Relaxed structures: CdZn5O6

Biaxial strain was applied to CdZn5O6 in the (100) plane. Positive strain is tensile. Indices refer to the conventional cell of the ordered crystal (Cm). The atoms and the rest of the lattice relaxed, so that the only stress is the imposed one.

CdZn5O6 (Cm), relaxed in LDA (VASP):
{"group": "Cm", "cell": {"a": 16.918, "b": 3.225, "c": 5.626, "beta": 109.38}, "sites": [["Cd", "2a", 0.3363, 0, 0.6738], ["O", "2a", 0.1243, 0, 0.1257], ["O", "2a", 0.1255, 0.5, 0.6241], ["O", "2a", 0.283, 0.5, 0.4256], ["O", "2a", 0.2867, 0, 0.977], ["O", "2a", 0.4574, 0.5, 0.2893], ["O", "2a", 0.4709, 0, 0.8014], ["Zn", "2a", 0.0024, 0.5, 0.4961], ["Zn", "2a", 0.0031, 0, 0.0079], ["Zn", "2a", 0.163, 0.5, 0.3276], ["Zn", "2a", 0.1643, 0, 0.8355], ["Zn", "2a", 0.3331, 0.5, 0.1657]]}

CdZn5O6 (Cm), -1.2% biaxial strain in the (100) plane, relaxed in LDA (VASP):
{"group": "Cm", "cell": {"a": 17.076, "b": 3.186, "c": 5.558, "beta": 108.98}, "sites": [["Cd", "2a", 0.3385, 0, 0.6758], ["O", "2a", 0.1238, 0, 0.1256], ["O", "2a", 0.124, 0.5, 0.6226], ["O", "2a", 0.2824, 0.5, 0.426], ["O", "2a", 0.2853, 0, 0.9741], ["O", "2a", 0.4558, 0.5, 0.2875], ["O", "2a", 0.4707, 0, 0.8014], ["Zn", "2a", 0.0028, 0.5, 0.4955], ["Zn", "2a", 0.0045, 0, 0.0108], ["Zn", "2a", 0.1643, 0.5, 0.3299], ["Zn", "2a", 0.1648, 0, 0.8355], ["Zn", "2a", 0.3332, 0.5, 0.1654]]}

CdZn5O6 (Cm), +1.2% biaxial strain in the (100) plane, relaxed in LDA (VASP):
{"group": "Cm", "cell": {"a": 16.765, "b": 3.263, "c": 5.693, "beta": 109.79}, "sites": [["Cd", "2a", 0.3342, 0, 0.6719], ["O", "2a", 0.1249, 0, 0.1263], ["O", "2a", 0.1268, 0.5, 0.6257], ["O", "2a", 0.2838, 0.5, 0.4255], ["O", "2a", 0.288, 0, 0.9794], ["O", "2a", 0.4588, 0.5, 0.2907], ["O", "2a", 0.4711, 0, 0.8014], ["Zn", "2a", 0.0019, 0.5, 0.4964], ["Zn", "2a", 0.0019, 0, 0.0053], ["Zn", "2a", 0.1619, 0.5, 0.3259], ["Zn", "2a", 0.1637, 0, 0.8356], ["Zn", "2a", 0.3329, 0.5, 0.1658]]}

CdZn5O6 (Cm), +2.4% biaxial strain in the (100) plane, relaxed in LDA (VASP):
{"group": "Cm", "cell": {"a": 16.617, "b": 3.302, "c": 5.761, "beta": 110.21}, "sites": [["Cd", "2a", 0.3321, 0, 0.6701], ["O", "2a", 0.1256, 0, 0.1268], ["O", "2a", 0.128, 0.5, 0.6269], ["O", "2a", 0.2847, 0.5, 0.4259], ["O", "2a", 0.2892, 0, 0.9813], ["O", "2a", 0.4601, 0.5, 0.292], ["O", "2a", 0.4713, 0, 0.8016], ["Zn", "2a", 0.0008, 0, 0.0033], ["Zn", "2a", 0.0013, 0.5, 0.4966], ["Zn", "2a", 0.161, 0.5, 0.3244], ["Zn", "2a", 0.1632, 0, 0.8355], ["Zn", "2a", 0.3326, 0.5, 0.1656]]}

CdZn5O6 (Cm), +2.4% biaxial strain in the (100) plane, other dimensions held, relaxed in LDA (VASP):
{"group": "Cm", "cell": {"a": 16.964, "b": 3.302, "c": 5.761, "beta": 109.81}, "sites": [["Cd", "2a", 0.334, 0, 0.6712], ["O", "2a", 0.1249, 0, 0.1261], ["O", "2a", 0.1266, 0.5, 0.6252], ["O", "2a", 0.284, 0.5, 0.426], ["O", "2a", 0.2881, 0, 0.9789], ["O", "2a", 0.4587, 0.5, 0.2906], ["O", "2a", 0.4706, 0, 0.8016], ["Zn", "2a", 0.0018, 0.5, 0.4972], ["Zn", "2a", 0.0022, 0, 0.0055], ["Zn", "2a", 0.1623, 0.5, 0.3259], ["Zn", "2a", 0.1641, 0, 0.8357], ["Zn", "2a", 0.3327, 0.5, 0.166]]}
